Computed properties of Ir6Zn3Al2Ga (Immm)

Ir6Zn3Al2Ga was derived from Ir2ZnGa (Fm-3m) by replacing 66.7% of the Ga by Al in an ordered pattern.

How was it computed?
r2SCAN: meta-GGA DFT (our DFT code), gave the structure
HSE06: hybrid DFT (our DFT code), relaxed for itself
PBEsol: plane-wave DFT (our DFT code), relaxed for itself

Computing times, on virtual CPUs of a shared AMD EPYC server
Method | k-points | One run
r2SCAN (our DFT code) | 8×8×8 | 2.1 min on 1 CPU
PBEsol (our DFT code) | 8×8×8 | 88 s on 1 CPU
MS-B86bl (VASP) | 8×8×8 | not given
HSE06 (our DFT code) | 8×8×8 | 85 s on 16 CPUs
One run is the wall time to compute the 12-atom cell from scratch, at fixed geometry with those k-points, plus any analysis of its bands, orbitals and charges, which differs between methods.

HSE06 tends to make a metal's bands too wide and its moments too large, so a GGA is often nearer to measurement. The density of states is a broadened average over interpolated bands, and can be 20% or more from the value at the Fermi level itself.

Where are the atoms?
The crystal is orthorhombic (Immm). Its primitive cell in POSCAR format:
Ir6Zn3Al2Ga
1.0
0 2.9982 2.9982
6.0056 0 0
-3.0028 5.9967 -2.9985
Zn Ga Al Ir
3 1 2 6
Direct
0 0 0
0.332 0.668 0.336
0.668 0.332 0.664
0 0.5 0
0.3336 0.1664 0.3328
0.6664 0.8336 0.6672
0.5 0.25 0
0.8332 0.9166 0.3336
0.1668 0.583 0.6664
0.5 0.75 0
0.8332 0.417 0.3336
0.1668 0.0834 0.6664

What is known of its stability?
At 0 K, r2SCAN finds no imaginary vibration at the zone centre.

What does the calculation predict?
Formation energy (eV/atom): r2SCAN gives −0.581, HSE06 gives −0.683, PBEsol gives −0.498
Volume per atom (Å³): r2SCAN gives 13.50, HSE06 gives 13.47, PBEsol gives 13.40
Bulk modulus (GPa): PBEsol gives 245
Density of states within 0.4 eV of E_F (states/eV per atom): r2SCAN gives 0.27, HSE06 gives 0.19, PBEsol gives 0.31
Shear modulus (GPa): PBEsol gives 117

It has no band gap in r2SCAN, and the states at the Fermi level are mainly Ir d. It has none in HSE06 either. The machine-learned potential SevenNet-l3i5 disagrees on the shear modulus, giving 53 GPa.